Trigonal MgSn2Zn3Se6 from first principles

This crystal was derived from MgZnSe2 (P3m1; itself made from MgZnO2 by substitution) by replacing 66.7% of the Mg by Cd in an ordered pattern, then replacing Cd by Sn.

We optimised the atoms and lattice with plane-wave LDA in our DFT code, keeping the symmetry. We then ran the hybrid HSE06 (our DFT code) and PBE (VASP) on the result. For comparison we relaxed it with the machine-learned potential PET-OMat-S+D3(BJ).

Computing times, on virtual CPUs of a shared Intel Xeon (Granite Rapids) server
Method | k-points | One run
LDA (our DFT code) | 4×4×4 | 90 s on 1 CPU
PBE (VASP) | 4×4×4 | not given
HSE06 (our DFT code) | 2×2×2 | 4.7 min on 1 CPU
PET-OMat-S+D3(BJ) | n/a | under 1 s on 1 CPU
One run is the wall time to compute the 12-atom cell from scratch, at fixed geometry with those k-points, plus any analysis of its bands, orbitals and charges, which differs between methods.

A machine-learned potential finds that this structure, once disturbed, distorts and gains at least 32 meV per atom.

data_MgSn2Zn3Se6
_symmetry_space_group_name_H-M 'P31m'
_symmetry_Int_Tables_number 157
_cell_length_a 6.89
_cell_length_b 6.89
_cell_length_c 7.564
_cell_angle_alpha 90
_cell_angle_beta 90
_cell_angle_gamma 120
loop_
_atom_site_label
_atom_site_fract_x
_atom_site_fract_y
_atom_site_fract_z
Sn1 0.3333 0.6667 0.5126
Mg1 0 0 0.5225
Zn1 0 0.3269 0.0079
Se1 0.3333 0.6667 0.9319
Se2 0 0 0.8748
Se3 0 0.3111 0.3354

Mg has 4 Se at 2.57 to 2.66 Å; Zn has 4 Se at 2.39 to 2.48 Å; Sn has 4 Se at 2.73 to 3.17 Å.

Method | Band gap (eV) | Formation energy (eV/atom) | Volume per atom (Å³)
LDA | 0.17 | −0.507 | 25.91
HSE06 | 0.77 | n/a | n/a
PET-OMat-S+D3(BJ) | n/a | −0.530 | 27.52
PBE | 0.26 | n/a | n/a

At 0 K, PET-OMat-S+D3(BJ) finds it unstable against strain.